Crystal record: Ga4Al4N5As3 (P3m1)

Ga4Al4N5As3 was built from Ga4Al4P5As3 (P3m1; itself made from GaP by substitution) by replacing P by N.

The geometry is from r2SCAN (VASP, 520 eV cutoff) under symmetry constraints. Values from PBEsol (VASP) and the machine-learned potential PET-OMat-S follow a separate relaxation.

Computing times, on virtual CPUs of a shared AMD EPYC server
Method | k-points | One run
r2SCAN (VASP) | 11×11×2 | 3.9 min on 8 CPUs
PBEsol (VASP) | 11×11×2 | 3.6 min on 4 CPUs
r2SCAN+rVV10 (VASP) | 11×11×2 | 38 min on 4 CPUs
HSE06 (VASP) | 6×6×1 | 19 min on 16 CPUs
PET-OMat-S | n/a | under 1 s on 1 CPU
One run is the wall time to compute the 16-atom cell from scratch, at fixed geometry with those k-points, plus any analysis of its bands, orbitals and charges, which differs between methods.

An atom moved by 2.1 Å as the cell relaxed, so its bonds may not be those that it was built with. The cell's proportions changed by 33% as it relaxed. A machine-learned potential finds that this structure, once disturbed, distorts and gains at least 26 meV per atom. The density of states is a broadened average over interpolated bands, and can be 20% or more from the value at the Fermi level itself.

The crystal is trigonal, P3m1 (No. 156), with a = 3.148 Å, c = 27.851 Å. Its sites are Al 1b (1/3, 2/3, 0.3311), 1a (0, 0, 0.2415), 1b (1/3, 2/3, 0.6024), 1b (1/3, 2/3, 0.9637); N 1b (1/3, 2/3, 0.2196), 1a (0, 0, 0.1252), 1b (1/3, 2/3, 0.3981), 1a (0, 0, 0.3087), 1b (1/3, 2/3, 0.0310); Ga 1b (1/3, 2/3, 0.1499), 1a (0, 0, 0.0558), 1a (0, 0, 0.4239), 1a (0, 0, 0.7775); As 1b (1/3, 2/3, 0.6988), 1a (0, 0, 0.5133), 1a (0, 0, 0.9076).

At 0 K, PET-OMat-S finds a vibration that is very soft or unstable.

Property | Method and value
Formation energy (eV/atom) | r2SCAN gives −0.542, PBEsol gives −0.505, PET-OMat-S gives −0.470
Volume per atom (Å³) | r2SCAN gives 14.94, PBEsol gives 14.45, PET-OMat-S gives 15.01
Density of states within 0.4 eV of E_F (states/eV per atom) | r2SCAN gives 0.16, PBEsol gives 0.20

It has no band gap in r2SCAN.